Relaxed structures: CoGe2

Biaxial strain was applied to CoGe2 in the (100) plane. Positive strain is tensile. The atoms and the rest of the lattice relaxed, so that the only stress is the imposed one.

CoGe2 (Cmce), relaxed in r2SCAN (VASP):
{"group": "Cmce", "cell": {"a": 10.789, "b": 5.6, "c": 5.602}, "sites": [["Co", "8d", 0.117, 0, 0], ["Ge", "8e", 0.25, 0.2484, 0.25], ["Ge", "8f", 0, 0.1586, 0.3414]]}

CoGe2 (Cmce), +1.5% biaxial strain in the (100) plane, relaxed in r2SCAN (VASP):
{"group": "Cmce", "cell": {"a": 10.673, "b": 5.683, "c": 5.686}, "sites": [["Co", "8d", 0.1174, 0, 0], ["Ge", "8e", 0.25, 0.2486, 0.25], ["Ge", "8f", 0, 0.1581, 0.3418]]}

CoGe2 (Cmce), +1.5% biaxial strain in the (100) plane, relaxed in PBEsol (VASP):
{"group": "Cmce", "cell": {"a": 10.629, "b": 5.672, "c": 5.677}, "sites": [["Co", "8d", 0.1172, 0, 0], ["Ge", "8e", 0.25, 0.2475, 0.75], ["Ge", "8f", 0, 0.158, 0.3418]]}

CoGe2 (Cmce), +3% biaxial strain in the (100) plane, relaxed in r2SCAN (VASP):
{"group": "Cmce", "cell": {"a": 10.559, "b": 5.767, "c": 5.77}, "sites": [["Co", "8d", 0.1179, 0, 0], ["Ge", "8e", 0.25, 0.2488, 0.25], ["Ge", "8f", 0, 0.1576, 0.3423]]}

CoGe2 (Cmce), +3% biaxial strain in the (100) plane, relaxed in PBEsol (VASP):
{"group": "Cmce", "cell": {"a": 10.511, "b": 5.756, "c": 5.761}, "sites": [["Co", "8d", 0.1177, 0, 0], ["Ge", "8e", 0.25, 0.2463, 0.75], ["Ge", "8f", 0, 0.1575, 0.3424]]}

CoGe2 (Cmce), +4.5% biaxial strain in the (100) plane, relaxed in r2SCAN (VASP):
{"group": "Cmce", "cell": {"a": 10.446, "b": 5.851, "c": 5.854}, "sites": [["Co", "8d", 0.1183, 0, 0], ["Ge", "8e", 0.25, 0.2497, 0.25], ["Ge", "8f", 0, 0.157, 0.3428]]}

CoGe2 (Cmce), +4.5% biaxial strain in the (100) plane, relaxed in PBEsol (VASP):
{"group": "Cmce", "cell": {"a": 10.394, "b": 5.84, "c": 5.845}, "sites": [["Co", "8d", 0.1182, 0, 0], ["Ge", "8e", 0.25, 0.245, 0.75], ["Ge", "8f", 0, 0.1568, 0.343]]}

CoGe2 (Cmce), +4.5% biaxial strain in the (100) plane, other dimensions held, relaxed in r2SCAN (VASP):
{"group": "Cmce", "cell": {"a": 10.79, "b": 5.851, "c": 5.854}, "sites": [["Co", "8d", 0.1173, 0, 0], ["Ge", "8e", 0.25, 0.247, 0.25], ["Ge", "8f", 0, 0.159, 0.3411]]}

CoGe2 (Cmce), +4.5% biaxial strain in the (100) plane, other dimensions held, relaxed in PBEsol (VASP):
{"group": "Cmce", "cell": {"a": 10.757, "b": 5.84, "c": 5.845}, "sites": [["Co", "8d", 0.117, 0, 0], ["Ge", "8e", 0.25, 0.2467, 0.75], ["Ge", "8f", 0, 0.1589, 0.341]]}
